Computed properties of Nb2TiMo (P4/mmm)

This crystal was derived from Nb2WMo (P4/mmm) by replacing W by Ti.

r2SCAN: meta-GGA DFT (VASP), gave the structure
HSE06: hybrid DFT (VASP), at the r2SCAN geometry
PBEsol: plane-wave DFT (VASP), relaxed for itself
RPA@r2SCAN: random-phase approximation (VASP), at the r2SCAN geometry

Computing times, on virtual CPUs of a shared Intel Xeon server
Method | k-points | One run
r2SCAN (VASP) | 11×11×6 | not given
PBEsol (VASP) | 11×11×6 | not given
TASK (VASP) | 11×11×6 | not given
rSCAN (Quantum ESPRESSO) | 11×11×6 | 4.2 min on 2 CPUs
HSE06 (VASP) | 10×10×6 | not given
RPA@r2SCAN (VASP) | n/a | not given
PBEsol+DMFT (w2dynamics) | 16×16×8 | not given
One run is the wall time to compute the 4-atom cell from scratch, at fixed geometry with those k-points, plus any analysis of its bands, orbitals and charges, which differs between methods. HSE06 (VASP) takes its exact exchange from every second k-point along each axis. The RPA's time for a cell covers about twenty starts of its program, on the primitive cell and several k-meshes, which count as one run. DMFT's k-points and times are for primitive cells, which can have fewer atoms, and one run covers its bands and all the iterations of its loop.

r2SCAN: This metal's shear constants change too much with the k-mesh or smearing to give. The RPA's numerical error is about 5 meV per atom in a crystal with a clear gap and 15 in one without, or at times three times that, so it doesn't resolve smaller differences. The Fermi velocity is from interpolated bands, which at times puts it 10 to 20% too low. HSE06 tends to make a metal's bands too wide and its moments too large, so a GGA is often nearer to measurement. The density of states is a broadened average over interpolated bands, and can be 20% or more from the value at the Fermi level itself.

The crystal is tetragonal (P4/mmm). Its primitive cell in POSCAR format:
Nb2TiMo
1.0
3.2134 0 0
0 3.2134 0
0 0 6.6273
Nb Mo Ti
2 1 1
Direct
0 0 0.2634
0 0 0.7366
0.5 0.5 0.5
0.5 0.5 0

At 0 K, PBEsol finds no imaginary vibration at the zone centre.

Property | r2SCAN | HSE06 | PBEsol | RPA@r2SCAN
Formation energy (eV/atom) | −0.039 | n/a | −0.042 | −0.016
Volume per atom (Å³) | 17.11 | n/a | 16.56 | n/a
Bulk modulus (GPa) | 169 | n/a | 178 | n/a
Density of states at E_F (states/eV per atom) | 1.27 | 0.95 | 1.35 | n/a
Highest phonon at Γ (cm⁻¹) | n/a | n/a | 255 | n/a
Mean Fermi velocity (10⁵ m/s) | 4.0 | 5.2 | 4.0 | n/a

It has no band gap in r2SCAN, and the states at the Fermi level are mainly Nb d and Ti d. It has none in HSE06 either. Dynamical mean-field theory (PBEsol+DMFT in w2dynamics; U = 3.2 eV and J = 0.53 eV on Mo d; U = 3 eV and J = 0.48 eV on Nb d; U = 3.7 eV and J = 0.57 eV on Ti d) describes the paramagnet at 600 K. Such results depend on U and J. The paramagnet is a Fermi liquid. It has a mass enhancement of 1.2 and no large unscreened d moment.

A sample of this composition has been made, with a cell that fits Im-3m (Li et al., 2025).